Relaxed structures: Li2CdSiSe4

In Li2CdSiSe4, a fraction x of the Se atoms was replaced by Te. Every composition used one cell of 8 atoms with 4 of these sites, and the atoms and the lattice relaxed.

Li2CdSiSe4 (I-42m), relaxed in HSE06 (our DFT code):
{"group": "I-42m", "cell": {"a": 5.75, "c": 11.573}, "sites": [["Cd", "2a", 0, 0, 0], ["Li", "4d", 0, 0.5, 0.25], ["Se", "8i", 0.2201, 0.2201, 0.6222], ["Si", "2b", 0, 0, 0.5]]}

Li2CdSiSe4 (I-42m), relaxed in rev-vdW-DF2 (VASP):
{"group": "I-42m", "cell": {"a": 5.77, "c": 11.518}, "sites": [["Cd", "2a", 0, 0, 0], ["Li", "4d", 0, 0.5, 0.25], ["Se", "8i", 0.2208, 0.2208, 0.6245], ["Si", "2b", 0, 0, 0.5]]}

Li2CdSiSe4 (I-42m), relaxed in SCAN (GPAW):
{"group": "I-42m", "cell": {"a": 5.734, "c": 11.56}, "sites": [["Cd", "2a", 0, 0, 0], ["Li", "4d", 0, 0.5, 0.25], ["Se", "8i", 0.2208, 0.2208, 0.6225], ["Si", "2b", 0, 0, 0.5]]}

Li2CdSiSe4 (I-42m), relaxed in rMS-RPBEl (VASP):
{"group": "I-42m", "cell": {"a": 5.814, "c": 11.799}, "sites": [["Cd", "2a", 0, 0, 0], ["Li", "4d", 0, 0.5, 0.25], ["Se", "8i", 0.2195, 0.2195, 0.6205], ["Si", "2b", 0, 0, 0.5]]}

Li2CdSiSe4 (I-42m), relaxed in r2SCAN0 (our DFT code):
{"group": "I-42m", "cell": {"a": 5.725, "c": 11.521}, "sites": [["Cd", "2a", 0, 0, 0], ["Li", "4d", 0, 0.5, 0.25], ["Se", "8i", 0.2202, 0.2202, 0.622], ["Si", "2b", 0, 0, 0.5]]}

Li2CdSiSe4 (I-42m), relaxed in LDA (SIESTA):
{"group": "I-42m", "cell": {"a": 5.674, "c": 11.29}, "sites": [["Cd", "2a", 0, 0, 0], ["Li", "4d", 0, 0.5, 0.25], ["Se", "8i", 0.2235, 0.2235, 0.6261], ["Si", "2b", 0, 0, 0.5]]}

Li2CdSiTe2Se2 (C2), relaxed in PBEsol (our DFT code):
{"group": "C2", "cell": {"a": 13.187, "b": 5.941, "c": 5.897, "beta": 114.61}, "sites": [["Cd", "2a", 0, 0.9992, 0], ["Li", "4c", 0.2487, 0.5183, 0.2935], ["Se", "4c", 0.116, 0.2717, 0.3814], ["Si", "2b", 0, 0.4785, 0.5], ["Te", "4c", 0.1335, 0.7211, 0.8469]]}

Li2CdSiTe2Se2 (C2), relaxed in rev-vdW-DF2 (VASP):
{"group": "C2", "cell": {"a": 13.27, "b": 6.014, "c": 5.967, "beta": 115.0}, "sites": [["Cd", "2a", 0, 0.9998, 0], ["Li", "4c", 0.249, 0.5165, 0.2929], ["Se", "4c", 0.1171, 0.2732, 0.3848], ["Si", "2b", 0, 0.4789, 0.5], ["Te", "4c", 0.1341, 0.7209, 0.8483]]}

Li2CdSiTe2Se2 (C2), relaxed in SCAN (GPAW):
{"group": "C2", "cell": {"a": 13.33, "b": 5.978, "c": 5.931, "beta": 114.85}, "sites": [["Cd", "2a", 0, 0.0013, 0], ["Li", "4c", 0.2491, 0.5143, 0.2925], ["Se", "4c", 0.1152, 0.2737, 0.3849], ["Si", "2b", 0, 0.4796, 0.5], ["Te", "4c", 0.1311, 0.7215, 0.8471]]}

Li2CdSiTe2Se2 (C2), relaxed in rMS-RPBEl (VASP):
{"group": "C2", "cell": {"a": 13.579, "b": 6.053, "c": 6.025, "beta": 114.78}, "sites": [["Cd", "2a", 0, 0.0064, 0], ["Li", "4c", 0.2473, 0.5103, 0.2862], ["Se", "4c", 0.1144, 0.2746, 0.3889], ["Si", "2b", 0, 0.4808, 0.5], ["Te", "4c", 0.1281, 0.7215, 0.8451]]}

Li2CdSiTe2Se2 (C2), relaxed in r2SCAN0 (our DFT code):
{"group": "C2", "cell": {"a": 13.301, "b": 5.972, "c": 5.924, "beta": 114.82}, "sites": [["Cd", "2a", 0, 0.0063, 0], ["Li", "4c", 0.2492, 0.5122, 0.2909], ["Se", "4c", 0.1152, 0.2742, 0.3873], ["Si", "2b", 0, 0.4803, 0.5], ["Te", "4c", 0.13, 0.7202, 0.8468]]}

Li2CdSiTe2Se2 (C2), relaxed in LDA (SIESTA):
{"group": "C2", "cell": {"a": 13.029, "b": 5.904, "c": 5.862, "beta": 114.97}, "sites": [["Cd", "2a", 0, 0.9984, 0], ["Li", "4c", 0.2489, 0.518, 0.2939], ["Se", "4c", 0.1178, 0.2703, 0.3812], ["Si", "2b", 0, 0.4793, 0.5], ["Te", "4c", 0.1359, 0.7228, 0.8508]]}

Li2CdSiTe3Se (Cm), relaxed in PBEsol (our DFT code):
{"group": "Cm", "cell": {"a": 8.451, "b": 8.645, "c": 7.345, "beta": 123.73}, "sites": [["Cd", "2a", 0.0014, 0, 0.0073], ["Li", "4b", 0.002, 0.2712, 0.483], ["Se", "2a", 0.3854, 0, 0.2359], ["Si", "2a", 0.4933, 0, 0.0102], ["Te", "2a", 0.3521, 0.5, 0.2721], ["Te", "4b", 0.3819, 0.2273, 0.7543]]}

Li2CdSiTe4 (I-42m), relaxed in HSE06 (our DFT code):
{"group": "I-42m", "cell": {"a": 6.214, "c": 12.611}, "sites": [["Cd", "2a", 0, 0, 0], ["Li", "4d", 0, 0.5, 0.25], ["Si", "2b", 0, 0, 0.5], ["Te", "8i", 0.2255, 0.2255, 0.6233]]}

Li2CdSiTe4 (I-42m), relaxed in rev-vdW-DF2 (VASP):
{"group": "I-42m", "cell": {"a": 6.232, "c": 12.533}, "sites": [["Cd", "2a", 0, 0, 0], ["Li", "4d", 0, 0.5, 0.25], ["Si", "2b", 0, 0, 0.5], ["Te", "8i", 0.2268, 0.2268, 0.6257]]}

Li2CdSiTe4 (I-42m), relaxed in SCAN (GPAW):
{"group": "I-42m", "cell": {"a": 6.19, "c": 12.634}, "sites": [["Cd", "2a", 0, 0, 0], ["Li", "4d", 0, 0.5, 0.25], ["Si", "2b", 0, 0, 0.5], ["Te", "8i", 0.2268, 0.2268, 0.6231]]}

Li2CdSiTe4 (I-42m), relaxed in rMS-RPBEl (VASP):
{"group": "I-42m", "cell": {"a": 6.274, "c": 12.882}, "sites": [["Cd", "2a", 0, 0, 0], ["Li", "4d", 0, 0.5, 0.25], ["Si", "2b", 0, 0, 0.5], ["Te", "8i", 0.2257, 0.2257, 0.6212]]}

Li2CdSiTe4 (I-42m), relaxed in r2SCAN0 (our DFT code):
{"group": "I-42m", "cell": {"a": 6.187, "c": 12.612}, "sites": [["Cd", "2a", 0, 0, 0], ["Li", "4d", 0, 0.5, 0.25], ["Si", "2b", 0, 0, 0.5], ["Te", "8i", 0.2257, 0.2257, 0.6227]]}
